Tetragonal GdPtAuGa2 from first principles

This crystal was modelled from LaPtAuAl2 (P4/nmm) by replacing La by Gd, then replacing Al by Ga.

How was it computed?
The geometry is from PBEsol (420 eV cutoff) under symmetry constraints. Values from the hybrid HISS and the machine-learned potential MACE-MPA-0 follow a separate relaxation.

Computing times, on virtual CPUs of a shared AMD EPYC server
Method | k-points | One run
PBEsol | 7×7×3 | 60 s on 1 CPU
r2SCAN | 7×7×3 | 72 s on 1 CPU
HISS | 7×7×3 | 72 s on 12 CPUs
MACE-MPA-0 | n/a | under 1 s on 1 CPU
One run is the wall time to compute the 10-atom cell from scratch, at fixed geometry with those k-points, plus any analysis of its bands, orbitals and charges, which differs between methods.

PBEsol: Without U the 4f levels lie too near the Fermi level. HISS: An open 4f shell can settle in one of several states, which need not be the lowest. HISS tends to make a metal's bands too wide and its moments too large, so a GGA is often nearer to measurement. HISS is a doubly range-separated hybrid on PBE, with exact exchange only at middle range. The density of states is a broadened average over interpolated bands, and can be 20% or more from the value at the Fermi level itself. Bulk GdPtAuGa2 was computed with parallel spins. At its relaxed geometry under PBEsol, the lower of two antiparallel starts ends within 15 meV per magnetic atom, so the true order is left open.

What does the calculation predict?
Property | PBEsol | HISS | MACE-MPA-0
Formation energy (eV/atom) | −0.826 | n/a | −0.806
Spin moment per atom (μB) | 1.42 | 1.45 | n/a
Volume per atom (Å³) | 18.88 | 19.19 | 19.72
Bulk modulus (GPa) | 124 | n/a | 98
Density of states at E_F (states/eV per atom) | 0.56 | 0.37 | n/a
Shear modulus (GPa) | 28 | n/a | 20

It has no band gap in PBEsol. It has none in HISS either.

What is known of its stability?
At 0 K, PBEsol finds no imaginary vibration at the zone centre.

Where are the atoms?
The crystal is tetragonal (P4/nmm). Its primitive cell in extended XYZ format, in Å:
10
Lattice="4.2619 0 0 0 4.2619 0 0 0 10.3958" pbc="T T T"
Ga 0 0 5.198
Ga 2.131 2.131 5.198
Ga 2.131 0 8.938
Ga 0 2.131 1.457
Gd 2.131 0 2.706
Gd 0 2.131 7.689
Pt 2.131 0 6.531
Pt 0 2.131 3.865
Au 0 0 0
Au 2.131 2.131 0